Relaxed structures: Cu2CdSiTe4

In Cu2CdSiTe4, one Cu atom in 8 was replaced by Co or Hg. All runs used one cell of 32 atoms, in which the atoms and the lattice relaxed.

Co substituting for Cu in Cu2CdSiTe4 (I-42m), 1 in 8, spin-polarized, relaxed in r2SCAN (VASP):
{"group": "I-4", "cell": {"a": 8.708, "c": 23.667}, "sites": [["Cd", "8g", 0.2487, 0.7489, 0.8748], ["Co", "2b", 0, 0, 0.5], ["Cu", "2a", 0, 0, 0], ["Cu", "2c", 0, 0.5, 0.25], ["Cu", "2d", 0, 0.5, 0.75], ["Cu", "4e", 0, 0, 0.2496], ["Cu", "4f", 0, 0.5, 0.5001], ["Si", "8g", 0.2495, 0.7501, 0.6248], ["Te", "8g", 0.0186, 0.2486, 0.443], ["Te", "8g", 0.0201, 0.7495, 0.192], ["Te", "8g", 0.0206, 0.25, 0.9425], ["Te", "8g", 0.0207, 0.7502, 0.6925]]}

Co substituting for Cu in Cu2CdSiTe4 (I-42m), 1 in 8, spin-polarized, relaxed in PBEsol (VASP):
{"group": "I-4", "cell": {"a": 8.623, "c": 23.464}, "sites": [["Cd", "8g", 0.2488, 0.2508, 0.6248], ["Co", "2b", 0, 0, 0.5], ["Cu", "2a", 0, 0, 0], ["Cu", "2c", 0, 0.5, 0.25], ["Cu", "2d", 0, 0.5, 0.75], ["Cu", "4e", 0, 0, 0.2495], ["Cu", "4f", 0, 0.5, 0.0003], ["Si", "8g", 0.248, 0.2496, 0.3756], ["Te", "8g", 0.016, 0.2451, 0.4451], ["Te", "8g", 0.0184, 0.7492, 0.1924], ["Te", "8g", 0.0193, 0.7504, 0.693], ["Te", "8g", 0.0197, 0.2502, 0.9432]]}

Hg substituting for Cu in Cu2CdSiTe4 (I-42m), 1 in 8, relaxed in r2SCAN (VASP):
{"group": "I-4", "cell": {"a": 8.793, "c": 23.895}, "sites": [["Cd", "8g", 0.2403, 0.7515, 0.8719], ["Cu", "2a", 0, 0, 0], ["Cu", "2c", 0, 0.5, 0.25], ["Cu", "2d", 0, 0.5, 0.75], ["Cu", "4e", 0, 0, 0.2519], ["Cu", "4f", 0, 0.5, 0.5031], ["Hg", "2b", 0, 0, 0.5], ["Si", "8g", 0.2449, 0.2478, 0.8729], ["Te", "8g", 0.0164, 0.2696, 0.4359], ["Te", "8g", 0.0197, 0.7523, 0.1947], ["Te", "8g", 0.0197, 0.749, 0.6926], ["Te", "8g", 0.0198, 0.2484, 0.9423]]}

Hg substituting for Cu in Cu2CdSiTe4 (I-42m), 1 in 8, relaxed in PBEsol (VASP):
{"group": "I-4", "cell": {"a": 8.718, "c": 23.713}, "sites": [["Cd", "8g", 0.2405, 0.7515, 0.8719], ["Cu", "2a", 0, 0, 0], ["Cu", "2c", 0, 0.5, 0.25], ["Cu", "2d", 0, 0.5, 0.75], ["Cu", "4e", 0, 0, 0.2519], ["Cu", "4f", 0, 0.5, 0.5032], ["Hg", "2b", 0, 0, 0.5], ["Si", "8g", 0.2447, 0.248, 0.8729], ["Te", "8g", 0.0149, 0.2703, 0.4364], ["Te", "8g", 0.018, 0.7489, 0.6933], ["Te", "8g", 0.0182, 0.2481, 0.943], ["Te", "8g", 0.0182, 0.7522, 0.1953]]}
